Relaxed structures: ZnGeN2

Biaxial strain was applied to ZnGeN2 in the (0001) plane. Positive strain is tensile. Indices refer to the conventional cell of the ordered crystal (R-3m). The atoms and the rest of the lattice relaxed, so that the only stress is the imposed one.

ZnGeN2 (R-3m), relaxed in PBEsol+D3 (GPAW):
{"group": "R-3m", "cell": {"a": 2.939, "c": 14.972}, "sites": [["Ge", "3b", 0, 0, 0.5], ["N", "6c", 0, 0, 0.2405], ["Zn", "3a", 0, 0, 0]]}

ZnGeN2 (R-3m), relaxed in PBE (CP2K):
{"group": "R-3m", "cell": {"a": 3.005, "c": 15.329}, "sites": [["Ge", "3b", 0, 0, 0.5], ["N", "6c", 0, 0, 0.2397], ["Zn", "3a", 0, 0, 0]]}

ZnGeN2 (R-3m), -1.2% biaxial strain in the (0001) plane, relaxed in PBEsol (VASP):
{"group": "R-3m", "cell": {"a": 2.921, "c": 15.154}, "sites": [["Ge", "3b", 0, 0, 0.5], ["N", "6c", 0, 0, 0.2398], ["Zn", "3a", 0, 0, 0]]}

ZnGeN2 (R-3m), -1.2% biaxial strain in the (0001) plane, relaxed in PBEsol+D3 (GPAW):
{"group": "R-3m", "cell": {"a": 2.904, "c": 15.057}, "sites": [["Ge", "3b", 0, 0, 0.5], ["N", "6c", 0, 0, 0.2405], ["Zn", "3a", 0, 0, 0]]}

ZnGeN2 (R-3m), -1.2% biaxial strain in the (0001) plane, relaxed in PBE (CP2K):
{"group": "R-3m", "cell": {"a": 2.969, "c": 15.398}, "sites": [["Ge", "3b", 0, 0, 0.5], ["N", "6c", 0, 0, 0.2396], ["Zn", "3a", 0, 0, 0]]}

ZnGeN2 (R-3m), -2.4% biaxial strain in the (0001) plane, relaxed in PBEsol (VASP):
{"group": "R-3m", "cell": {"a": 2.886, "c": 15.236}, "sites": [["Ge", "3b", 0, 0, 0.5], ["N", "6c", 0, 0, 0.2398], ["Zn", "3a", 0, 0, 0]]}

ZnGeN2 (R-3m), -2.4% biaxial strain in the (0001) plane, relaxed in PBEsol+D3 (GPAW):
{"group": "R-3m", "cell": {"a": 2.869, "c": 15.143}, "sites": [["Ge", "3b", 0, 0, 0.5], ["N", "6c", 0, 0, 0.2405], ["Zn", "3a", 0, 0, 0]]}

ZnGeN2 (R-3m), -2.4% biaxial strain in the (0001) plane, relaxed in PBE (CP2K):
{"group": "R-3m", "cell": {"a": 2.933, "c": 15.468}, "sites": [["Ge", "3b", 0, 0, 0.5], ["N", "6c", 0, 0, 0.2395], ["Zn", "3a", 0, 0, 0]]}

ZnGeN2 (R-3m), -3.6% biaxial strain in the (0001) plane, relaxed in PBEsol (VASP):
{"group": "R-3m", "cell": {"a": 2.85, "c": 15.32}, "sites": [["Ge", "3b", 0, 0, 0.5], ["N", "6c", 0, 0, 0.2397], ["Zn", "3a", 0, 0, 0]]}

ZnGeN2 (R-3m), -3.6% biaxial strain in the (0001) plane, relaxed in PBEsol+D3 (GPAW):
{"group": "R-3m", "cell": {"a": 2.833, "c": 15.231}, "sites": [["Ge", "3b", 0, 0, 0.5], ["N", "6c", 0, 0, 0.2405], ["Zn", "3a", 0, 0, 0]]}

ZnGeN2 (R-3m), -3.6% biaxial strain in the (0001) plane, relaxed in PBE (CP2K):
{"group": "R-3m", "cell": {"a": 2.897, "c": 15.539}, "sites": [["Ge", "3b", 0, 0, 0.5], ["N", "6c", 0, 0, 0.2394], ["Zn", "3a", 0, 0, 0]]}

ZnGeN2 (R-3m), -3.6% biaxial strain in the (0001) plane, other dimensions held, relaxed in PBEsol (VASP):
{"group": "R-3m", "cell": {"a": 2.85, "c": 15.072}, "sites": [["Ge", "3b", 0, 0, 0.5], ["N", "6c", 0, 0, 0.2402], ["Zn", "3a", 0, 0, 0]]}

ZnGeN2 (R-3m), -3.6% biaxial strain in the (0001) plane, other dimensions held, relaxed in PBEsol+D3 (GPAW):
{"group": "R-3m", "cell": {"a": 2.833, "c": 14.972}, "sites": [["Ge", "3b", 0, 0, 0.5], ["N", "6c", 0, 0, 0.241], ["Zn", "3a", 0, 0, 0]]}

ZnGeN2 (R-3m), -3.6% biaxial strain in the (0001) plane, other dimensions held, relaxed in PBE (CP2K):
{"group": "R-3m", "cell": {"a": 2.897, "c": 15.328}, "sites": [["Ge", "3b", 0, 0, 0.5], ["N", "6c", 0, 0, 0.2399], ["Zn", "3a", 0, 0, 0]]}
